Relaxed structures: CoNi8

In CoNi8, one Ni atom in 24 (next to 1 Co and 11 Ni) was replaced by Li, Cu or Pt. All runs used one cell of 27 atoms, in which the atoms and the lattice relaxed.

CoNi8 (I4/mmm), spin-polarized, relaxed in r2SCAN:
{"group": "I4/mmm", "cell": {"a": 7.373, "c": 3.491}, "sites": [["Co", "2a", 0, 0, 0], ["Ni", "8h", 0.1651, 0.1651, 0.5], ["Ni", "8i", 0, 0.3323, 0]]}

Li substituting for Ni (next to 1 Co and 11 Ni) in CoNi8 (I4/mmm), 1 in 24, spin-polarized, relaxed in r2SCAN:
{"group": "Imm2", "cell": {"a": 7.38, "b": 10.464, "c": 7.374}, "sites": [["Co", "2a", 0, 0, 0.9965], ["Co", "4d", 0, 0.3328, 0.9995], ["Li", "2a", 0, 0, 0.3366], ["Ni", "2a", 0, 0, 0.6694], ["Ni", "4c", 0.1646, 0.5, 0.8348], ["Ni", "4c", 0.1665, 0.5, 0.1634], ["Ni", "4c", 0.169, 0.5, 0.501], ["Ni", "4d", 0, 0.3314, 0.3315], ["Ni", "4d", 0, 0.334, 0.6674], ["Ni", "8e", 0.1647, 0.1657, 0.1654], ["Ni", "8e", 0.1652, 0.1672, 0.8347], ["Ni", "8e", 0.1676, 0.1674, 0.5004]]}

Li substituting for Ni (next to 1 Co and 11 Ni) in CoNi8 (I4/mmm), 1 in 24, spin-polarized, relaxed in PBEsol:
{"group": "Imm2", "cell": {"a": 7.35, "b": 10.384, "c": 7.343}, "sites": [["Co", "2a", 0, 0, 0.9973], ["Co", "4d", 0, 0.333, 0.9997], ["Li", "2a", 0, 0, 0.3364], ["Ni", "2a", 0, 0, 0.6691], ["Ni", "4c", 0.1649, 0.5, 0.8347], ["Ni", "4c", 0.1664, 0.5, 0.1642], ["Ni", "4c", 0.1686, 0.5, 0.5004], ["Ni", "4d", 0, 0.3319, 0.3319], ["Ni", "4d", 0, 0.3336, 0.6674], ["Ni", "8e", 0.1651, 0.1656, 0.1653], ["Ni", "8e", 0.1656, 0.1674, 0.8345], ["Ni", "8e", 0.1678, 0.1671, 0.5004]]}

Cu substituting for Ni (next to 1 Co and 11 Ni) in CoNi8 (I4/mmm), 1 in 24, spin-polarized, relaxed in r2SCAN:
{"group": "Imm2", "cell": {"a": 7.383, "b": 10.481, "c": 7.382}, "sites": [["Co", "2a", 0, 0, 0.0035], ["Co", "4d", 0, 0.3331, 0.0002], ["Cu", "2a", 0, 0, 0.665], ["Ni", "2a", 0, 0, 0.3304], ["Ni", "4c", 0.1633, 0.5, 0.165], ["Ni", "4c", 0.1653, 0.5, 0.8356], ["Ni", "4c", 0.1678, 0.5, 0.4999], ["Ni", "4d", 0, 0.3327, 0.6682], ["Ni", "4d", 0, 0.3335, 0.3324], ["Ni", "8e", 0.1651, 0.1668, 0.1653], ["Ni", "8e", 0.1656, 0.1666, 0.8355], ["Ni", "8e", 0.1685, 0.168, 0.4989]]}

Cu substituting for Ni (next to 1 Co and 11 Ni) in CoNi8 (I4/mmm), 1 in 24, spin-polarized, relaxed in PBEsol:
{"group": "Imm2", "cell": {"a": 7.355, "b": 10.4, "c": 7.351}, "sites": [["Co", "2a", 0, 0, 0.003], ["Co", "4d", 0, 0.3331, 0.0002], ["Cu", "2a", 0, 0, 0.6654], ["Ni", "2a", 0, 0, 0.3307], ["Ni", "4c", 0.164, 0.5, 0.1653], ["Ni", "4c", 0.1656, 0.5, 0.835], ["Ni", "4c", 0.1679, 0.5, 0.5001], ["Ni", "4d", 0, 0.333, 0.668], ["Ni", "4d", 0, 0.3335, 0.3324], ["Ni", "8e", 0.1654, 0.167, 0.1654], ["Ni", "8e", 0.1657, 0.1667, 0.8352], ["Ni", "8e", 0.1684, 0.1677, 0.4992]]}

Pt substituting for Ni (next to 1 Co and 11 Ni) in CoNi8 (I4/mmm), 1 in 24, spin-polarized, relaxed in r2SCAN:
{"group": "Imm2", "cell": {"a": 7.42, "b": 10.548, "c": 7.426}, "sites": [["Co", "2a", 0, 0, 0.0063], ["Co", "4d", 0, 0.3337, 0.9996], ["Ni", "2a", 0, 0, 0.3272], ["Ni", "4c", 0.1605, 0.5, 0.1648], ["Ni", "4c", 0.1643, 0.5, 0.834], ["Ni", "4c", 0.1671, 0.5, 0.5005], ["Ni", "4d", 0, 0.3335, 0.3326], ["Ni", "4d", 0, 0.3341, 0.6676], ["Ni", "8e", 0.1651, 0.1668, 0.1651], ["Ni", "8e", 0.1672, 0.1694, 0.8377], ["Ni", "8e", 0.1704, 0.1691, 0.4974], ["Pt", "2a", 0, 0, 0.667]]}

Pt substituting for Ni (next to 1 Co and 11 Ni) in CoNi8 (I4/mmm), 1 in 24, spin-polarized, relaxed in PBEsol:
{"group": "Imm2", "cell": {"a": 7.391, "b": 10.459, "c": 7.398}, "sites": [["Co", "2a", 0, 0, 0.9944], ["Co", "4d", 0, 0.3336, 0.0003], ["Ni", "2a", 0, 0, 0.6724], ["Ni", "4c", 0.1609, 0.5, 0.8349], ["Ni", "4c", 0.1646, 0.5, 0.166], ["Ni", "4c", 0.1673, 0.5, 0.4996], ["Ni", "4d", 0, 0.3334, 0.6677], ["Ni", "4d", 0, 0.334, 0.3323], ["Ni", "8e", 0.1653, 0.1667, 0.8347], ["Ni", "8e", 0.1675, 0.1693, 0.1627], ["Ni", "8e", 0.1701, 0.169, 0.5024], ["Pt", "2a", 0, 0, 0.3328]]}
